Relaxed structures: ZrBr4

In ZrBr4, a fraction x of the Zr atoms was replaced by Hf. Every composition used one cell of 10 atoms with 2 of these sites, and the atoms and the lattice relaxed.

ZrBr4 (P2/c), relaxed in HSE06+D3 (VASP):
{"group": "P2/c", "cell": {"a": 6.887, "b": 8.063, "c": 6.617, "beta": 108.19}, "sites": [["Br", "4g", 0.2238, 0.1066, 0.9943], ["Br", "4g", 0.251, 0.3546, 0.4728], ["Zr", "2e", 0, 0.1572, 0.25]]}

ZrBr4 (P2/c), relaxed in rVV10 (our DFT code):
{"group": "P2/c", "cell": {"a": 6.659, "b": 7.768, "c": 6.583, "beta": 108.95}, "sites": [["Br", "4g", 0.2383, 0.1138, 0.9962], ["Br", "4g", 0.2604, 0.372, 0.4895], ["Zr", "2e", 0, 0.1658, 0.25]]}

ZrBr4 (P2/c), relaxed in LDA (SIESTA):
{"group": "P2/c", "cell": {"a": 6.343, "b": 7.396, "c": 6.276, "beta": 108.46}, "sites": [["Br", "4g", 0.246, 0.1177, 0.9907], ["Br", "4g", 0.2645, 0.378, 0.4985], ["Zr", "2e", 0, 0.1669, 0.25]]}

HfZrBr8 (P2), relaxed in HSE06+D3 (VASP):
{"group": "P2", "cell": {"a": 6.595, "b": 8.046, "c": 6.865, "beta": 107.88}, "sites": [["Br", "2e", 0.2214, 0.6472, 0.2476], ["Br", "2e", 0.2408, 0.1055, 0.2232], ["Br", "2e", 0.2552, 0.8924, 0.7773], ["Br", "2e", 0.2796, 0.3542, 0.7474], ["Hf", "1a", 0, 0.8447, 0], ["Zr", "1c", 0.5, 0.1567, 0]]}

HfZrBr8 (P2), relaxed in rVV10 (our DFT code):
{"group": "P2", "cell": {"a": 6.569, "b": 7.761, "c": 6.65, "beta": 108.88}, "sites": [["Br", "2e", 0.238, 0.6295, 0.2579], ["Br", "2e", 0.2445, 0.1127, 0.238], ["Br", "2e", 0.2528, 0.8853, 0.7628], ["Br", "2e", 0.2616, 0.3717, 0.7383], ["Hf", "1a", 0, 0.8361, 0], ["Zr", "1c", 0.5, 0.1656, 0]]}

HfZrBr8 (P2), relaxed in r2SCAN+D3(BJ) (our DFT code):
{"group": "P2", "cell": {"a": 6.553, "b": 7.805, "c": 6.703, "beta": 108.74}, "sites": [["Br", "2e", 0.232, 0.636, 0.2534], ["Br", "2e", 0.244, 0.11, 0.2319], ["Br", "2e", 0.2525, 0.8877, 0.7687], ["Br", "2e", 0.2679, 0.3654, 0.7421], ["Hf", "1a", 0, 0.8401, 0], ["Zr", "1c", 0.5, 0.1617, 0]]}

HfZrBr8 (P2), relaxed in LDA (SIESTA):
{"group": "P2", "cell": {"a": 6.258, "b": 7.381, "c": 6.334, "beta": 108.45}, "sites": [["Br", "2e", 0.239, 0.1159, 0.2454], ["Br", "2e", 0.246, 0.624, 0.2611], ["Br", "2e", 0.2524, 0.378, 0.7339], ["Br", "2e", 0.2575, 0.8811, 0.7557], ["Hf", "1a", 0, 0.8349, 0], ["Zr", "1c", 0.5, 0.167, 0]]}

HfBr4 (P2/c), relaxed in HSE06+D3 (VASP):
{"group": "P2/c", "cell": {"a": 6.842, "b": 8.034, "c": 6.569, "beta": 107.66}, "sites": [["Br", "4g", 0.2224, 0.1064, 0.9919], ["Br", "4g", 0.2492, 0.3524, 0.4697], ["Hf", "2e", 0, 0.155, 0.25]]}

HfBr4 (P2/c), relaxed in rVV10 (our DFT code):
{"group": "P2/c", "cell": {"a": 6.641, "b": 7.753, "c": 6.556, "beta": 108.85}, "sites": [["Br", "4g", 0.2369, 0.1136, 0.9958], ["Br", "4g", 0.2591, 0.3702, 0.4872], ["Hf", "2e", 0, 0.1638, 0.25]]}

HfBr4 (P2/c), relaxed in r2SCAN+D3(BJ) (our DFT code):
{"group": "P2/c", "cell": {"a": 6.693, "b": 7.798, "c": 6.534, "beta": 108.64}, "sites": [["Br", "4g", 0.2307, 0.111, 0.9953], ["Br", "4g", 0.2547, 0.3634, 0.4808], ["Hf", "2e", 0, 0.1595, 0.25]]}

HfBr4 (P2/c), relaxed in LDA (SIESTA):
{"group": "P2/c", "cell": {"a": 6.322, "b": 7.37, "c": 6.239, "beta": 108.46}, "sites": [["Br", "4g", 0.2437, 0.1171, 0.991], ["Br", "4g", 0.2628, 0.376, 0.4954], ["Hf", "2e", 0, 0.1653, 0.25]]}
